Relaxed structures: CO2

In CO2, every C atom was replaced by Ti, Ge or Sn. Each began in the structure of CO2, and the atoms and the lattice relaxed within its symmetry.

CO2 (P41212), relaxed in SCAN (GPAW):
{"group": "P4_12_12", "cell": {"a": 4.014, "c": 5.552}, "sites": [["C", "4a", 0.1872, 0.8128, 0.25], ["O", "8b", 0.1572, 0.2287, 0.7897]]}

CO2 (P41212), relaxed in rev-vdW-DF2 (CP2K):
{"group": "P4_12_12", "cell": {"a": 4.051, "c": 5.588}, "sites": [["C", "4a", 0.1859, 0.8141, 0.25], ["O", "8b", 0.161, 0.2271, 0.7878]]}

GeO2 (P41212), relaxed in rev-vdW-DF2 (CP2K):
{"group": "P4_12_12", "cell": {"a": 4.963, "c": 7.119}, "sites": [["Ge", "4a", 0.169, 0.831, 0.25], ["O", "8b", 0.1788, 0.2231, 0.7883]]}
